Relaxed structures: WMoCrC3

In WMoCrC3, one Cr atom in 6 was replaced by Ti or Ni. All runs used one cell of 36 atoms, in which the atoms and the lattice relaxed.

WMoCrC3 (P-6), relaxed in PBEsol:
{"group": "P-6", "cell": {"a": 4.899, "c": 2.758}, "sites": [["C", "3k", 0.0127, 0.6658, 0.5], ["Cr", "1c", "1/3", "2/3", 0], ["Mo", "1a", 0, 0, 0], ["W", "1e", "2/3", "1/3", 0]]}

WMoCrC3 (P-6), relaxed in r2SCAN+rVV10:
{"group": "P-6", "cell": {"a": 4.92, "c": 2.764}, "sites": [["C", "3j", 0.0116, 0.3465, 0], ["Cr", "1d", "1/3", "2/3", 0.5], ["Mo", "1b", 0, 0, 0.5], ["W", "1f", "2/3", "1/3", 0.5]]}

WMoCrC3 (P-6), relaxed in HSEsol:
{"group": "P-6", "cell": {"a": 4.865, "c": 2.74}, "sites": [["C", "3k", 0.0143, 0.6662, 0.5], ["Cr", "1c", "1/3", "2/3", 0], ["Mo", "1a", 0, 0, 0], ["W", "1e", "2/3", "1/3", 0]]}

WMoCrC3 (P-6), relaxed in HSE06:
{"group": "P-6", "cell": {"a": 4.891, "c": 2.752}, "sites": [["C", "3j", 0.0134, 0.3473, 0], ["Cr", "1d", "1/3", "2/3", 0.5], ["Mo", "1b", 0, 0, 0.5], ["W", "1f", "2/3", "1/3", 0.5]]}

Ti substituting for Cr in WMoCrC3 (P-6), 1 in 6, relaxed in r2SCAN:
{"group": "R3", "cell": {"a": 8.582, "c": 16.646}, "sites": [["C", "9b", 0.1058, 0.2137, 0.0836], ["C", "9b", 0.1061, 0.2135, 0.9165], ["C", "9b", 0.1062, 0.2147, 0.2498], ["C", "9b", 0.1065, 0.2144, 0.7501], ["C", "9b", 0.1093, 0.2203, 0.4138], ["C", "9b", 0.1093, 0.22, 0.5863], ["Cr", "3a", 0, 0, 0.1665], ["Cr", "3a", 0, 0, 0.333], ["Cr", "3a", 0, 0, 0.6671], ["Cr", "3a", 0, 0, 0.8334], ["Cr", "3a", 0, 0, 0], ["Mo", "9b", 0.0008, 0.6672, 0.6667], ["Mo", "9b", 0.0018, 0.6681, 0.8333], ["Ti", "3a", 0, 0, 0.4999], ["W", "9b", 0.0012, 0.3339, 0.6667], ["W", "9b", 0.0018, 0.3334, 0.8333]]}

Ti substituting for Cr in WMoCrC3 (P-6), 1 in 6, relaxed in PBEsol:
{"group": "R3", "cell": {"a": 8.525, "c": 16.591}, "sites": [["C", "9b", 0.1059, 0.2131, 0.7502], ["C", "9b", 0.1061, 0.2127, 0.5832], ["C", "9b", 0.1062, 0.214, 0.9165], ["C", "9b", 0.1064, 0.2135, 0.4167], ["C", "9b", 0.1094, 0.2194, 0.2528], ["C", "9b", 0.1094, 0.2197, 0.0806], ["Cr", "3a", 0, 0, 0.3336], ["Cr", "3a", 0, 0, 0.5001], ["Cr", "3a", 0, 0, 0.6666], ["Cr", "3a", 0, 0, 0.8332], ["Cr", "3a", 0, 0, 0.9997], ["Mo", "9b", 0.0008, 0.6672, 0.3333], ["Mo", "9b", 0.0016, 0.6681, 0.5], ["Ti", "3a", 0, 0, 0.1665], ["W", "9b", 0, 0.3351, 0.1667], ["W", "9b", 0.0011, 0.3339, 0.3333]]}

Ti substituting for Cr in WMoCrC3 (P-6), 1 in 6, relaxed in r2SCAN+rVV10:
{"group": "R3", "cell": {"a": 8.564, "c": 16.628}, "sites": [["C", "9b", 0.1058, 0.2135, 0.7502], ["C", "9b", 0.106, 0.2133, 0.5832], ["C", "9b", 0.1061, 0.2145, 0.9165], ["C", "9b", 0.1064, 0.2141, 0.4168], ["C", "9b", 0.1092, 0.2201, 0.0804], ["C", "9b", 0.1093, 0.2198, 0.253], ["Cr", "3a", 0, 0, 0.3337], ["Cr", "3a", 0, 0, 0.5001], ["Cr", "3a", 0, 0, 0.6666], ["Cr", "3a", 0, 0, 0.8332], ["Cr", "3a", 0, 0, 0.9997], ["Mo", "9b", 0.0008, 0.6672, 0.3333], ["Mo", "9b", 0.0017, 0.6681, 0.5], ["Ti", "3a", 0, 0, 0.1665], ["W", "9b", 0.0012, 0.3339, 0.3333], ["W", "9b", 0.0018, 0.3334, 0.5]]}

Ti substituting for Cr in WMoCrC3 (P-6), 1 in 6, relaxed in HSE06:
{"group": "R3", "cell": {"a": 8.517, "c": 16.556}, "sites": [["C", "9b", 0.1057, 0.2125, 0.7503], ["C", "9b", 0.106, 0.2124, 0.5831], ["C", "9b", 0.1062, 0.2138, 0.9164], ["C", "9b", 0.1064, 0.2134, 0.4168], ["C", "9b", 0.1095, 0.2195, 0.0802], ["C", "9b", 0.1096, 0.2193, 0.2533], ["Cr", "3a", 0, 0, 0.3337], ["Cr", "3a", 0, 0, 0.5001], ["Cr", "3a", 0, 0, 0.6666], ["Cr", "3a", 0, 0, 0.8332], ["Cr", "3a", 0, 0, 0.9997], ["Mo", "9b", 0.0007, 0.6672, 0.3333], ["Mo", "9b", 0.0018, 0.668, 0.5], ["Ti", "3a", 0, 0, 0.1665], ["W", "9b", 0.0012, 0.3338, 0.3333], ["W", "9b", 0.0019, 0.3335, 0.5]]}

Ni substituting for Cr in WMoCrC3 (P-6), 1 in 6, relaxed in r2SCAN:
{"group": "R3", "cell": {"a": 8.556, "c": 16.604}, "sites": [["C", "9b", 0.1056, 0.2132, 0.9165], ["C", "9b", 0.1058, 0.2134, 0.7503], ["C", "9b", 0.1069, 0.2152, 0.4167], ["C", "9b", 0.1071, 0.2157, 0.5826], ["C", "9b", 0.1102, 0.5548, 0.7486], ["C", "9b", 0.1108, 0.2223, 0.2515], ["Cr", "3a", 0, 0, 0.0008], ["Cr", "3a", 0, 0, 0.3337], ["Cr", "3a", 0, 0, 0.5002], ["Cr", "3a", 0, 0, 0.6662], ["Cr", "3a", 0, 0, 0.8332], ["Mo", "9b", 0.0001, 0.6669, 0.9999], ["Mo", "9b", 0.0007, 0.667, 0.1667], ["Ni", "3a", 0, 0, 0.1675], ["W", "9b", 0.0002, 0.3333, 0.6666], ["W", "9b", 0.0014, 0.3342, 0.1667]]}

Ni substituting for Cr in WMoCrC3 (P-6), 1 in 6, relaxed in PBEsol:
{"group": "R3", "cell": {"a": 8.501, "c": 16.547}, "sites": [["C", "9b", 0.1056, 0.2124, 0.25], ["C", "9b", 0.1058, 0.2126, 0.0836], ["C", "9b", 0.1068, 0.2144, 0.75], ["C", "9b", 0.107, 0.2148, 0.916], ["C", "9b", 0.1106, 0.8892, 0.5847], ["C", "9b", 0.111, 0.8889, 0.4155], ["Cr", "3a", 0, 0, 0.1665], ["Cr", "3a", 0, 0, 0.3339], ["Cr", "3a", 0, 0, 0.6669], ["Cr", "3a", 0, 0, 0.8335], ["Cr", "3a", 0, 0, 0.9996], ["Mo", "9b", 0, 0.6669, 0.3333], ["Mo", "9b", 0.0005, 0.6668, 0.5], ["Ni", "3a", 0, 0, 0.5004], ["W", "9b", 0.0002, 0.3334, 0], ["W", "9b", 0.0011, 0.334, 0.5]]}

Ni substituting for Cr in WMoCrC3 (P-6), 1 in 6, relaxed in r2SCAN+rVV10:
{"group": "R3", "cell": {"a": 8.538, "c": 16.586}, "sites": [["C", "9b", 0.1055, 0.2129, 0.9166], ["C", "9b", 0.1057, 0.2132, 0.7503], ["C", "9b", 0.1068, 0.215, 0.4167], ["C", "9b", 0.1071, 0.2155, 0.5826], ["C", "9b", 0.1106, 0.555, 0.7487], ["C", "9b", 0.1106, 0.2219, 0.2514], ["Cr", "3a", 0, 0, 0.0008], ["Cr", "3a", 0, 0, 0.3337], ["Cr", "3a", 0, 0, 0.5002], ["Cr", "3a", 0, 0, 0.6662], ["Cr", "3a", 0, 0, 0.8332], ["Mo", "9b", 0.0001, 0.6669, 0.9999], ["Mo", "9b", 0.0007, 0.667, 0.1667], ["Ni", "3a", 0, 0, 0.1676], ["W", "9b", 0.0002, 0.3334, 0.6666], ["W", "9b", 0.0013, 0.3341, 0.1667]]}

Ni substituting for Cr in WMoCrC3 (P-6), 1 in 6, relaxed in HSEsol:
{"group": "R3", "cell": {"a": 8.446, "c": 16.455}, "sites": [["C", "9b", 0.1053, 0.2115, 0.9163], ["C", "9b", 0.1054, 0.2116, 0.75], ["C", "9b", 0.1063, 0.2131, 0.4165], ["C", "9b", 0.107, 0.2143, 0.5821], ["C", "9b", 0.1084, 0.5546, 0.7472], ["C", "9b", 0.1099, 0.8897, 0.2504], ["Cr", "3a", 0, 0, 0.0026], ["Cr", "3a", 0, 0, 0.3356], ["Cr", "3a", 0, 0, 0.5003], ["Cr", "3a", 0, 0, 0.6663], ["Cr", "3a", 0, 0, 0.8334], ["Mo", "9b", 0.0006, 0.667, 0.9999], ["Mo", "9b", 0.0008, 0.6673, 0.1667], ["Ni", "3a", 0, 0, 0.1748], ["W", "9b", 0, 0.333, 0.3332], ["W", "9b", 0.0015, 0.334, 0.1667]]}

Ni substituting for Cr in WMoCrC3 (P-6), 1 in 6, relaxed in HSE06:
{"group": "R3", "cell": {"a": 8.491, "c": 16.535}, "sites": [["C", "9b", 0.1056, 0.2122, 0.2495], ["C", "9b", 0.1056, 0.2121, 0.0833], ["C", "9b", 0.1065, 0.2135, 0.7498], ["C", "9b", 0.1069, 0.5538, 0.08], ["C", "9b", 0.1073, 0.2149, 0.9153], ["C", "9b", 0.1104, 0.8893, 0.5835], ["Cr", "3a", 0, 0, 0.1668], ["Cr", "3a", 0, 0, 0.3364], ["Cr", "3a", 0, 0, 0.6693], ["Cr", "3a", 0, 0, 0.8337], ["Cr", "3a", 0, 0, 0.9998], ["Mo", "9b", 0.0007, 0.6671, 0.3332], ["Mo", "9b", 0.0009, 0.6674, 0.5], ["Ni", "3a", 0, 0, 0.5105], ["W", "9b", 0.0001, 0.3329, 0.6666], ["W", "9b", 0.0015, 0.3342, 0.5]]}
